Relaxed structures: TiO

In TiO, every Ti atom was replaced by Mn, Fe or Sn. Each began in the structure of TiO, and the atoms and the lattice relaxed within its symmetry.

TiO (C2/m), relaxed in SCAN (VASP):
{"group": "C2/m", "cell": {"a": 9.306, "b": 4.128, "c": 5.839, "beta": 107.45}, "sites": [["O", "2b", 0, 0.5, 0], ["O", "4i", 0.1743, 0, 0.3471], ["O", "4i", 0.177, 0, 0.8308], ["Ti", "2c", 0, 0, 0.5], ["Ti", "4i", 0.1442, 0.5, 0.3286], ["Ti", "4i", 0.158, 0.5, 0.8215]]}

MnO (C2/m), spin-polarized, unstable to distortion according to a learned potential, relaxed in PBE (VASP):
{"group": "C2/m", "cell": {"a": 9.478, "b": 3.979, "c": 5.956, "beta": 109.49}, "sites": [["Mn", "2c", 0, 0, 0.5], ["Mn", "4i", 0.1467, 0.5, 0.323], ["Mn", "4i", 0.1595, 0.5, 0.8336], ["O", "2b", 0, 0.5, 0], ["O", "4i", 0.1637, 0, 0.8142], ["O", "4i", 0.1732, 0, 0.3549]]}

MnO (C2/m), spin-polarized, unstable to distortion according to a learned potential, relaxed in LDA (CP2K):
{"group": "C2/m", "cell": {"a": 8.912, "b": 3.912, "c": 5.586, "beta": 107.33}, "sites": [["Mn", "2c", 0, 0, 0.5], ["Mn", "4i", 0.1434, 0.5, 0.3282], ["Mn", "4i", 0.1583, 0.5, 0.826], ["O", "2b", 0, 0.5, 0], ["O", "4i", 0.167, 0, 0.8182], ["O", "4i", 0.1722, 0, 0.3494]]}

FeO (C2/m), spin-polarized, relaxed in PBE (VASP):
{"group": "C2/m", "cell": {"a": 9.198, "b": 3.982, "c": 5.82, "beta": 108.18}, "sites": [["Fe", "2c", 0, 0, 0.5], ["Fe", "4i", 0.1372, 0.5, 0.3335], ["Fe", "4i", 0.1506, 0.5, 0.8126], ["O", "2b", 0, 0.5, 0], ["O", "4i", 0.1678, 0, 0.8152], ["O", "4i", 0.1753, 0, 0.3502]]}

SnO (C2/m), unstable to distortion according to a learned potential, relaxed in PBE (VASP):
{"group": "C2/m", "cell": {"a": 13.831, "b": 3.927, "c": 7.392, "beta": 103.46}, "sites": [["O", "2b", 0, 0.5, 0], ["O", "4i", 0.1679, 0, 0.3029], ["O", "4i", 0.226, 0.5, 0.107], ["Sn", "2c", 0, 0, 0.5], ["Sn", "4i", 0.0989, 0.5, 0.2449], ["Sn", "4i", 0.1982, 0.5, 0.799]]}

SnO (C2/m), unstable to distortion according to a learned potential, relaxed in SCAN (VASP):
{"group": "C2/m", "cell": {"a": 13.807, "b": 3.652, "c": 7.4, "beta": 107.09}, "sites": [["O", "2b", 0, 0.5, 0], ["O", "4i", 0.1832, 0, 0.3212], ["O", "4i", 0.2205, 0.5, 0.1016], ["Sn", "2c", 0, 0, 0.5], ["Sn", "4i", 0.1036, 0.5, 0.2504], ["Sn", "4i", 0.1919, 0.5, 0.7957]]}

SnO (C2/m), unstable to distortion according to a learned potential, relaxed in LDA (CP2K):
{"group": "C2/m", "cell": {"a": 13.698, "b": 3.634, "c": 7.287, "beta": 107.2}, "sites": [["O", "2b", 0, 0.5, 0], ["O", "4i", 0.1838, 0, 0.3267], ["O", "4i", 0.2213, 0.5, 0.1033], ["Sn", "2c", 0, 0, 0.5], ["Sn", "4i", 0.1037, 0.5, 0.2519], ["Sn", "4i", 0.1911, 0.5, 0.793]]}
